Triclinic Zr3Au3Zn3Al2Ga from first principles

Zr3Au3Zn3Al2Ga was modelled from TiAuZnGa (Pmmm) by replacing 66.7% of the Ga by Al in an ordered pattern, then rearranging the Al and Ga atoms into a pattern of space group P-1, then replacing Ti by Zr.

The geometry is from r2SCAN (500 eV cutoff) under symmetry constraints. Values from the hybrid HSE06 and PBEsol follow a separate relaxation.

Computing times, on virtual CPUs of a shared AMD EPYC server
Method | k-points | One run
r2SCAN | 6×4×4 | 5.2 min on 2 CPUs
PBEsol | 6×4×4 | 2 min on 2 CPUs
r2SCAN+SOC | 6×4×4 | 1.8 min on 12 CPUs
HSE06 | 6×4×4 | 2.2 min on 16 CPUs
One run is the wall time to compute the 24-atom cell from scratch, at fixed geometry with those k-points, plus any analysis of its bands, orbitals and charges, which differs between methods.

HSE06 tends to make a metal's bands too wide and its moments too large, so a GGA is often nearer to measurement. The density of states is a broadened average over interpolated bands, and can be 20% or more from the value at the Fermi level itself.

Triclinic, P-1 (No. 2), with a = 5.859 Å, b = 9.045 Å, c = 9.230 Å, α = 66.0°, β = 72.2°, γ = 71.3°
Zr 2i (0.342, 0.002, 0.336), 2i (0.172, 0.498, 0.170), 1a (0, 0, 0), 1h (1/2, 1/2, 1/2)
Zn 2i (0.586, 0.250, 0.079), 2i (0.084, 0.751, 0.583), 2i (0.248, 0.251, 0.753)
Al 2i (0.251, 0.752, 0.251), 2i (0.082, 0.251, 0.085)
Ga 2i (0.420, 0.251, 0.416)
Au 2i (0.152, 0.001, 0.671), 2i (0.674, 0.504, 0.163), 1g (0, 1/2, 1/2), 1d (1/2, 0, 0)

At 0 K, the machine-learned potential PET-OMat-S finds no imaginary vibration in a supercell of 48 atoms.

Formation energy (eV/atom): r2SCAN gives −0.480, HSE06 gives −0.473, PBEsol gives −0.480
Volume per atom (Å³): r2SCAN gives 17.28, HSE06 gives 17.42, PBEsol gives 16.92
Density of states within 0.4 eV of E_F (states/eV per atom): r2SCAN gives 0.47, HSE06 gives 0.41, PBEsol gives 0.50

It has no band gap in r2SCAN, and the states at the Fermi level are mainly Zr d. It has none in HSE06 either.